Magnetic moments of Mn2PbBi (Amm2)

The starting structure is that of Pd2PbBi (Cmc21), with Pd replaced by Mn.

VASP relaxed the atoms and the lattice in PBE, with PBE PAW potentials (Mn_pv, Pb_d, Bi), a 520 eV cutoff, Gaussian smearing of 0.1 eV and 5×5×3 k-points along the computed cell's own vectors. The spins are collinear and spin–orbit coupling is left out, so no moment has an orbital part. An atom's moment is the part within a sphere round it, so the atoms' moments needn't add up to the cell's. In a test, such moments on V to Ni lay typically 0.2 to 0.4 μB from measured ordered moments. In a test, a search of spin orders like the one below ended with antiparallel spins for three in four known antiferromagnets, and with parallel ones for seven in eight ferromagnets.

Computing times, on virtual CPUs of a shared Intel Xeon server
Method | k-points | Work | Runs | Total CPU time
PBE (VASP) | 5×5×3 | 1 cell of 16 atoms, relaxed | 20 | 8.5 h
A total includes any relaxation, mostly from another method's geometry, and further runs for band edges, spin states, other properties or references, whose cells and meshes can differ.

The PBE formation energy is against the pure elements, each relaxed by the same method, and has no fitted corrections. In a test on known compounds, such values lay typically 0.05 eV per atom from measured enthalpies, and over 0.18 in one case of ten.

The crystal is orthorhombic, Amm2 (No. 38), with a = 4.149 Å, b = 3.995 Å, c = 10.486 Å. These and the sites are of the conventional cell, and the computed one has 16 atoms.

Element | Site | Position | Spin moment in PBE (μB)
Mn | 2b | 1/2, 0, 0.6726 | 3.43
Mn | 2a | 0, 0, 0.5288 | −3.42
Pb | 2a | 0, 0, 0.2478 | 0.00
Bi | 2b | 1/2, 0, 0.9587 | 0.01

Property | Method and value
Net spin moment of the 16-atom cell | PBE gives 0.03 μB
Formation energy | PBE gives 0.337 eV/atom
Volume | PBE gives 21.73 Å³ per atom

In PBE the state given has antiparallel spins that cancel, and no gap or one of under 0.1 eV. Its spins started with sizes of 4 μB on Mn. The crystal was first relaxed from a start with parallel spins, and two other patterns of signs were then tried at that geometry. The lower lay 32 meV per atom of Mn below the first state, so it was relaxed in its turn and is the one given. The first had parallel spins, with a net moment of 26.77 μB for this cell. An order that wasn't tried may lie lower. The relaxation kept the symmetry of the atoms and their starting spins. Any distortions of under 0.02 Å were then averaged out. The crystal started in the space group Cmc21 and ended in Amm2. That change may belong to this one state at 0 K, and need not be seen in a sample.

As the formation energy is positive, the crystal is unstable against its elements in this method.